Relaxed structures: Nb2Ni

Biaxial strain was applied to Nb2Ni in the (100) plane. Positive strain is tensile. The atoms and the rest of the lattice relaxed, so that the only stress is the imposed one.

Nb2Ni (I4/mcm), +0.8% biaxial strain in the (100) plane, relaxed in r2SCAN:
{"group": "Ibam", "cell": {"a": 6.151, "b": 6.253, "c": 4.896}, "sites": [["Nb", "8j", 0.1577, 0.3415, 0], ["Ni", "4a", 0, 0, 0.25]]}

Nb2Ni (I4/mcm), +0.8% biaxial strain in the (100) plane, relaxed in PBEsol:
{"group": "Ibam", "cell": {"a": 6.107, "b": 6.211, "c": 4.857}, "sites": [["Nb", "8j", 0.1574, 0.3416, 0], ["Ni", "4a", 0, 0, 0.25]]}

Nb2Ni (I4/mcm), +0.8% biaxial strain in the (100) plane, relaxed in HSE06:
{"group": "Ibam", "cell": {"a": 6.121, "b": 6.227, "c": 4.886}, "sites": [["Nb", "8j", 0.1575, 0.342, 0], ["Ni", "4a", 0, 0, 0.25]]}

Nb2Ni (I4/mcm), +1.6% biaxial strain in the (100) plane, relaxed in r2SCAN:
{"group": "Ibam", "cell": {"a": 6.098, "b": 6.303, "c": 4.934}, "sites": [["Nb", "8j", 0.1573, 0.3413, 0], ["Ni", "4a", 0, 0, 0.25]]}

Nb2Ni (I4/mcm), +1.6% biaxial strain in the (100) plane, relaxed in PBEsol:
{"group": "Ibam", "cell": {"a": 6.053, "b": 6.26, "c": 4.895}, "sites": [["Nb", "8j", 0.1568, 0.3412, 0], ["Ni", "4a", 0, 0, 0.25]]}

Nb2Ni (I4/mcm), +1.6% biaxial strain in the (100) plane, relaxed in HSE06:
{"group": "Ibam", "cell": {"a": 6.064, "b": 6.276, "c": 4.925}, "sites": [["Nb", "8j", 0.1571, 0.3418, 0], ["Ni", "4a", 0, 0, 0.25]]}

Nb2Ni (I4/mcm), +2.4% biaxial strain in the (100) plane, relaxed in r2SCAN:
{"group": "Ibam", "cell": {"a": 6.046, "b": 6.353, "c": 4.973}, "sites": [["Nb", "8j", 0.1569, 0.3411, 0], ["Ni", "4a", 0, 0, 0.25]]}

Nb2Ni (I4/mcm), +2.4% biaxial strain in the (100) plane, relaxed in PBEsol:
{"group": "Ibam", "cell": {"a": 6.001, "b": 6.309, "c": 4.934}, "sites": [["Nb", "8j", 0.1563, 0.3409, 0], ["Ni", "4a", 0, 0, 0.25]]}

Nb2Ni (I4/mcm), +2.4% biaxial strain in the (100) plane, relaxed in HSE06:
{"group": "Ibam", "cell": {"a": 6.013, "b": 6.326, "c": 4.964}, "sites": [["Nb", "8j", 0.1567, 0.3417, 0], ["Ni", "4a", 0, 0, 0.25]]}

Nb2Ni (I4/mcm), +2.4% biaxial strain in the (100) plane, other dimensions held, relaxed in r2SCAN:
{"group": "Ibam", "cell": {"a": 6.204, "b": 6.353, "c": 4.973}, "sites": [["Nb", "8j", 0.1579, 0.3411, 0], ["Ni", "4a", 0, 0, 0.25]]}

Nb2Ni (I4/mcm), +2.4% biaxial strain in the (100) plane, other dimensions held, relaxed in PBEsol:
{"group": "Ibam", "cell": {"a": 6.161, "b": 6.309, "c": 4.934}, "sites": [["Nb", "8j", 0.1575, 0.3411, 0], ["Ni", "4a", 0, 0, 0.25]]}

Nb2Ni (I4/mcm), +2.4% biaxial strain in the (100) plane, other dimensions held, relaxed in HSE06:
{"group": "Ibam", "cell": {"a": 6.178, "b": 6.326, "c": 4.964}, "sites": [["Nb", "8j", 0.1576, 0.3416, 0], ["Ni", "4a", 0, 0, 0.25]]}
